Relaxed structures: Na3AgH4O4

A uniaxial stress strained Na3AgH4O4 along [010]. Positive strain is tensile. Indices refer to the conventional cell of the ordered crystal (Cm). The atoms and the rest of the lattice relaxed, so that the only stress is the imposed one.

Na3AgH4O4 (Cm), -0.75% uniaxial strain along [010], relaxed in PBEsol (VASP):
{"group": "Cm", "cell": {"a": 10.888, "b": 6.891, "c": 3.39, "beta": 103.83}, "sites": [["Ag", "2a", 0.0362, 0, 0.6826], ["H", "2a", 0.3233, 0, 0.0243], ["H", "2a", 0.3351, 0.5, 0.9302], ["H", "4b", 0.4148, 0.2485, 0.0258], ["Na", "2a", 0.02, 0.5, 0.6874], ["Na", "4b", 0.2177, 0.2669, 0.3326], ["O", "2a", 0.2421, 0.5, 0.8529], ["O", "2a", 0.2722, 0, 0.7448], ["O", "4b", 0.0031, 0.2521, 0.1805]]}

Na3AgH4O4 (Cm), -1.5% uniaxial strain along [010], relaxed in PBEsol (VASP):
{"group": "Cm", "cell": {"a": 10.932, "b": 6.839, "c": 3.397, "beta": 104.0}, "sites": [["Ag", "2a", 0.0353, 0, 0.6821], ["H", "2a", 0.3256, 0, 0.0276], ["H", "2a", 0.3344, 0.5, 0.9309], ["H", "4b", 0.4147, 0.2481, 0.0254], ["Na", "2a", 0.0214, 0.5, 0.6872], ["Na", "4b", 0.2174, 0.2651, 0.3302], ["O", "2a", 0.2418, 0.5, 0.8507], ["O", "2a", 0.2713, 0, 0.7528], ["O", "4b", 0.003, 0.2524, 0.1787]]}

Na3AgH4O4 (Cm), -2.25% uniaxial strain along [010], relaxed in PBEsol (VASP):
{"group": "Cm", "cell": {"a": 10.974, "b": 6.786, "c": 3.406, "beta": 104.1}, "sites": [["Ag", "2a", 0.0344, 0, 0.6818], ["H", "2a", 0.3272, 0, 0.0295], ["H", "2a", 0.3338, 0.5, 0.9259], ["H", "4b", 0.4146, 0.2477, 0.0272], ["Na", "2a", 0.0223, 0.5, 0.6868], ["Na", "4b", 0.2172, 0.2639, 0.3293], ["O", "2a", 0.2416, 0.5, 0.851], ["O", "2a", 0.271, 0, 0.7586], ["O", "4b", 0.003, 0.2523, 0.1767]]}

Na3AgH4O4 (Cm), -2.25% uniaxial strain along [010], other dimensions held, relaxed in PBEsol (VASP):
{"group": "Cm", "cell": {"a": 10.822, "b": 6.786, "c": 3.383, "beta": 103.7}, "sites": [["Ag", "2a", 0.035, 0, 0.6843], ["H", "2a", 0.3284, 0, 0.031], ["H", "2a", 0.3357, 0.5, 0.9226], ["H", "4b", 0.413, 0.2488, 0.0248], ["Na", "2a", 0.0213, 0.5, 0.6893], ["Na", "4b", 0.2182, 0.2638, 0.327], ["O", "2a", 0.2423, 0.5, 0.8471], ["O", "2a", 0.2716, 0, 0.7593], ["O", "4b", 0.0016, 0.2532, 0.1814]]}
